Crystal record: Ca2LaCu (P4mm)

The starting structure is a calculated one from the Alexandria database (agm003173237).

Method
Our DFT code relaxed the cell in r2SCAN, with our DFT code's soft PAW datasets, plane waves to 500 eV, Gaussian smearing of 0.1 eV. A copy was also relaxed with the hybrid HSE06 (our DFT code).

Computing times, on virtual CPUs of a shared AMD EPYC server
Method | k-points | One run
r2SCAN (our DFT code) | 11×11×4 | 47 s on 1 CPU
r2SCAN+SOC (our DFT code) | 11×11×4 | 2.3 min on 2 CPUs
mBEEF (VASP) | 11×11×4 | not given
HSE06 (our DFT code) | 9×9×3 | 1.9 min on 4 CPUs
One run is the wall time to compute the 4-atom cell from scratch, at fixed geometry with those k-points, plus any analysis of its bands, orbitals and charges, which differs between methods.

The plasma energy is the unscreened one, from the bands' slopes on the Fermi surface, which was sampled on a fine grid of its own, and not on the k-mesh. It is not the plasmon's energy, which is shifted by transitions between bands. Among metals that have been measured, Drude fits to optical data mostly come within 10% of such values for simple and noble metals. They are up to about 40% lower for transition metals and their compounds, and lower still for strongly correlated ones. The mean over directions is a root mean square. The resistivity is only the part that phonons cause in a perfect, ordered crystal, by the Boltzmann equation with harmonic phonons and no thermal expansion. In tests, half of 74 compounds measured 1.1 to 2 times r2SCAN's value, or 1.2 to 2.1 times PBEsol's, in part from their defects. A quarter measured more, carbides often several times as much, and a few about a third less than was computed. With a mean free path under about 3 nm a real metal's resistivity begins to saturate. That is left out, and may be why PBEsol puts titanium's and vanadium's about 25% high. Vanadium's is 60% high in r2SCAN, which makes its coupling too strong. The mean over directions is the inverse of the mean conductivity, and is near a polycrystal's value. HSE06 tends to make a metal's bands too wide and its moments too large, so a GGA is often nearer to measurement.

Structure
data_Ca2LaCu
_symmetry_space_group_name_H-M 'P4mm'
_symmetry_Int_Tables_number 99
_cell_length_a 3.654
_cell_length_b 3.654
_cell_length_c 9.715
_cell_angle_alpha 90
_cell_angle_beta 90
_cell_angle_gamma 90
loop_
_atom_site_label
_atom_site_fract_x
_atom_site_fract_y
_atom_site_fract_z
Ca1 0 0 0.9969
Ca2 0.5 0.5 0.3174
Cu1 0.5 0.5 0.8122
La1 0 0 0.6421

Properties
Property | Method and value
Formation energy (eV/atom) | r2SCAN gives −0.017, HSE06 gives −0.021
Volume per atom (Å³) | r2SCAN gives 32.42, HSE06 gives 33.46
Resistivity from phonons at 300 K (mean over directions), in μΩ cm | r2SCAN gives 123
Drude plasma energy (mean over directions), in eV | r2SCAN gives 2.85

It has no band gap in r2SCAN. It has none in HSE06 either. LDA in the program VASP disagrees on the volume per atom, giving 28.82 Å³. Local-orbital PBEsol in the program SIESTA disagrees on the volume per atom, giving 29.79 Å³.

Stability
At 0 K, r2SCAN finds no imaginary vibration in a supercell of 128 atoms.